Relaxed structures: ZrMoS3Te

The amount of I in ZrMoS3Te was varied, by putting it in place of one S atom (site 3 of 6) in cells of 36 and 12 atoms. In each cell the atoms and the lattice relaxed.

I substituting for S (site 3 of 6) in ZrMoS3Te (P3m1), 5.56% I, relaxed in PBE+D3(BJ) (VASP):
{"group": "P31m", "cell": {"a": 5.967, "c": 24.867}, "sites": [["I", "1a", 0, 0, 0.0568], ["Mo", "1a", 0, 0, 0.8592], ["Mo", "2b", "1/3", "2/3", 0.8583], ["Mo", "3c", 0, 0.6365, 0.1271], ["S", "1a", 0, 0, 0.5591], ["S", "1a", 0, 0, 0.6875], ["S", "2b", "1/3", "2/3", 0.068], ["S", "2b", "1/3", "2/3", 0.5591], ["S", "2b", "1/3", "2/3", 0.6875], ["S", "3c", 0, 0.6666, 0.4447], ["S", "3c", 0, 0.6672, 0.3161], ["S", "3c", 0, 0.6675, 0.8012], ["Te", "1a", 0, 0, 0.1965], ["Te", "2b", "1/3", "2/3", 0.2061], ["Te", "3c", 0, 0.6637, 0.9336], ["Zr", "1a", 0, 0, 0.3818], ["Zr", "2b", "1/3", "2/3", 0.382], ["Zr", "3c", 0, 0.6667, 0.623]]}

I substituting for S (site 3 of 6) in ZrMoS3Te (P3m1), 16.7% I, relaxed in PBE+D3(BJ) (VASP):
12
Lattice="3.4693 0 0 -1.7347 -3.0045 0 0 0 -25.3439" pbc="T T T"
I 1.735 -1.002 -23.879
Mo 0 -2.003 -21.901
Te 1.735 -1.002 -20.068
S 0 -2.003 -17.182
Zr 1.735 -1.002 -15.561
S 0 -2.003 -14
S 1.735 -1.002 -11.154
Zr 0 -2.003 -9.572
S 1.735 -1.002 -7.976
S 0 -2.003 -5.156
Mo 1.735 -1.002 -3.736
Te 0 -2.003 -1.879
